Relaxed structures: W5Mo

Films of W5Mo with (010) faces were cut to different thicknesses. Each has the bulk's composition, and bare surfaces. Indices refer to the conventional cell of the ordered crystal (Cmmm). On the cubic axes of the simpler crystal in which Mo and W aren't told apart, (010) is of the type {110}. The in-plane lattice was held at the bulk's, and all atoms relaxed.

W5Mo (Cmmm), relaxed in PBE (Quantum ESPRESSO):
{"group": "Cmmm", "cell": {"a": 3.178, "b": 4.501, "c": 13.466}, "sites": [["Mo", "2b", 0, 0.5, 0], ["W", "2d", 0, 0, 0.5], ["W", "4k", 0, 0, 0.166], ["W", "4l", 0, 0.5, 0.333]]}

The (010) surface of W5Mo (Cmmm), 4.5 Å film, relaxed in PBE (Quantum ESPRESSO):
12
Lattice="13.4663 0 0 0 3.1785 0 0 0 15.2526" pbc="T T F"
W 6.733 1.589 6.549
Mo 0 0 6.631
W 4.529 0 6.569
W 8.937 0 6.569
W 2.282 1.589 6.606
W 11.185 1.589 6.606
W 2.282 0 8.646
W 11.185 0 8.646
Mo 0 1.589 8.622
W 6.733 0 8.704
W 4.529 1.589 8.683
W 8.937 1.589 8.683

The (010) surface of W5Mo (Cmmm), 6.8 Å film, relaxed in PBE (Quantum ESPRESSO):
18
Lattice="13.4663 0 0 0 3.1785 0 0 0 17.5053" pbc="T T F"
Mo 0 0 6.583
W 4.483 0 6.569
W 8.983 0 6.569
W 2.238 1.589 6.575
W 6.733 1.589 6.568
W 11.228 1.589 6.575
W 2.237 0 8.753
W 6.733 0 8.753
W 11.229 0 8.753
Mo 0 1.589 8.753
W 4.487 1.589 8.753
W 8.98 1.589 8.753
Mo 0 0 10.922
W 4.483 0 10.936
W 8.983 0 10.936
W 2.238 1.589 10.93
W 6.733 1.589 10.937
W 11.228 1.589 10.93

The (010) surface of W5Mo (Cmmm), 9.0 Å film, relaxed in PBE (Quantum ESPRESSO):
24
Lattice="13.4663 0 0 0 3.1785 0 0 0 19.7579" pbc="T T F"
Mo 0 0 6.588
W 4.484 0 6.57
W 8.983 0 6.57
W 2.245 1.589 6.577
W 6.733 1.589 6.568
W 11.222 1.589 6.577
W 2.238 0 8.75
W 6.733 0 8.744
W 11.228 0 8.75
Mo 0 1.589 8.74
W 4.487 1.589 8.746
W 8.979 1.589 8.746
Mo 0 0 11.018
W 4.487 0 11.012
W 8.979 0 11.012
W 2.238 1.589 11.008
W 6.733 1.589 11.014
W 11.228 1.589 11.008
W 2.245 0 13.18
W 6.733 0 13.19
W 11.222 0 13.18
Mo 0 1.589 13.169
W 4.484 1.589 13.188
W 8.983 1.589 13.188
